Relaxed structures: Ni4GeSi3

A uniaxial stress strained Ni4GeSi3 along [100]. Positive strain is tensile. Indices refer to the conventional cell of the ordered crystal (Pm). The atoms and the rest of the lattice relaxed, so that the only stress is the imposed one.

Ni4GeSi3 (Pm), +0.5% uniaxial strain along [100], relaxed in PBE (VASP):
{"group": "Pm", "cell": {"a": 5.276, "b": 3.364, "c": 5.693, "beta": 90.06}, "sites": [["Ge", "1b", 0.8171, 0.5, 0.4152], ["Ni", "1a", 0.0148, 0, 0.1811], ["Ni", "1a", 0.4973, 0, 0.3073], ["Ni", "1b", 0.4885, 0.5, 0.6954], ["Ni", "1b", 0.9952, 0.5, 0.8143], ["Si", "1a", 0.1851, 0, 0.5867], ["Si", "1a", 0.6825, 0, 0.9198], ["Si", "1b", 0.3194, 0.5, 0.0802]]}

Ni4GeSi3 (Pm), +1% uniaxial strain along [100], relaxed in PBE (VASP):
{"group": "Pm", "cell": {"a": 5.302, "b": 3.355, "c": 5.691, "beta": 90.07}, "sites": [["Ge", "1b", 0.8169, 0.5, 0.4157], ["Ni", "1a", 0.0149, 0, 0.181], ["Ni", "1a", 0.497, 0, 0.3075], ["Ni", "1b", 0.4886, 0.5, 0.6952], ["Ni", "1b", 0.9955, 0.5, 0.8144], ["Si", "1a", 0.1851, 0, 0.5861], ["Si", "1a", 0.6827, 0, 0.9204], ["Si", "1b", 0.3193, 0.5, 0.0797]]}

Ni4GeSi3 (Pm), +1.5% uniaxial strain along [100], relaxed in PBE (VASP):
{"group": "Pm", "cell": {"a": 5.329, "b": 3.345, "c": 5.687, "beta": 90.08}, "sites": [["Ge", "1b", 0.8166, 0.5, 0.4161], ["Ni", "1a", 0.015, 0, 0.1809], ["Ni", "1a", 0.4966, 0, 0.3077], ["Ni", "1b", 0.4887, 0.5, 0.695], ["Ni", "1b", 0.9958, 0.5, 0.8145], ["Si", "1a", 0.1851, 0, 0.5856], ["Si", "1a", 0.6829, 0, 0.921], ["Si", "1b", 0.3193, 0.5, 0.0792]]}

Ni4GeSi3 (Pm), +1.5% uniaxial strain along [100], other dimensions held, relaxed in PBE (VASP):
{"group": "Pm", "cell": {"a": 5.329, "b": 3.375, "c": 5.693, "beta": 90.05}, "sites": [["Ge", "1b", 0.8164, 0.5, 0.4151], ["Ni", "1a", 0.0147, 0, 0.1811], ["Ni", "1a", 0.4964, 0, 0.3072], ["Ni", "1b", 0.4889, 0.5, 0.6956], ["Ni", "1b", 0.9961, 0.5, 0.8142], ["Si", "1a", 0.1855, 0, 0.5866], ["Si", "1a", 0.6831, 0, 0.92], ["Si", "1b", 0.3189, 0.5, 0.0802]]}
